Al7P3As3Sb (R3m)

This crystal was built from Ga7P3As3Sb (R3m; itself made from GaP by substitution) by replacing Ga by Al.

The geometry is from r2SCAN (our DFT code, 500 eV cutoff) under symmetry constraints. Single-point runs followed with G0W0@r2SCAN (VASP).

Computing times, on virtual CPUs of a shared Intel Xeon server
Method | k-points | One run
r2SCAN (our DFT code) | 7×7×7 | 3 min on 2 CPUs
HSE06 (our DFT code) | 4×4×4 | 2.3 min on 2 CPUs
HISS+SOC (our DFT code) | 4×4×4 | 6.2 min on 8 CPUs
G0W0@r2SCAN (VASP) | 3×3×3 | not given
One run is the wall time to compute the 14-atom cell from scratch, at fixed geometry with those k-points, plus any analysis of its bands, orbitals and charges, which differs between methods.

The G0W0@r2SCAN k-mesh misses a band edge, which was reached by a step of 0.50 eV along the r2SCAN bands. Spin-orbit coupling is left out of the properties listed below, though the crystal holds Sb. The formation energy's elemental references include orthorhombic P. For the thermal conductivity, force constants were fitted to randomly displaced supercells, with k-meshes of their own, for the phonons' Boltzmann equation with three-phonon, four-phonon and isotope scattering. The crystal is perfect, ordered and at its 0 K volume, and conduction and scattering by electrons are left out. With r2SCAN or PBEsol, half of about 90 measured crystals came within a fifth and nine in ten within a factor of 2, not counting the softest and most anharmonic, for which no value is given. Where a gap was too narrow for Born charges, long-range dipole forces are left out, which in tests changed a value by up to about 10%. A random alloy can conduct several times less than an ordered one, and tens of times less if its masses differ widely. A learned potential lacks long-range dipole forces, and is typically 10 to 25% from DFT.

The crystal is trigonal, R3m (No. 160, hexagonal axes), with a = 4.001 Å, c = 68.772 Å. Its sites are P 3a (0, 0, 0.1818), 3a (0, 0, 0.6080), 3a (0, 0, 0.3200); Al 3a (0, 0, 0.9973), 3a (0, 0, 0.7117), 3a (0, 0, 0.4261), 3a (0, 0, 0.1473), 3a (0, 0, 0.8590), 3a (0, 0, 0.5735), 3a (0, 0, 0.2854); As 3a (0, 0, 0.0330), 3a (0, 0, 0.7475), 3a (0, 0, 0.8948); Sb 3a (0, 0, 0.4646).

At 0 K, r2SCAN finds no imaginary vibration at the zone centre.

Property | r2SCAN | G0W0@r2SCAN
Band gap (eV) | 0.47 | 1.02
Formation energy (eV/atom) | −0.592 | n/a
Volume per atom (Å³) | 22.70 | n/a
Mean lattice thermal conductivity at 300 K (W/(m K)) | 36.9 | n/a

In r2SCAN the gap is indirect; the valence edge is mainly Sb p; the conduction edge is mainly Al p. PBEsol in our DFT code disagrees on the band gap, giving 0.09 eV. Local-orbital LDA in the program CP2K disagrees on the band gap, giving 0.20 eV.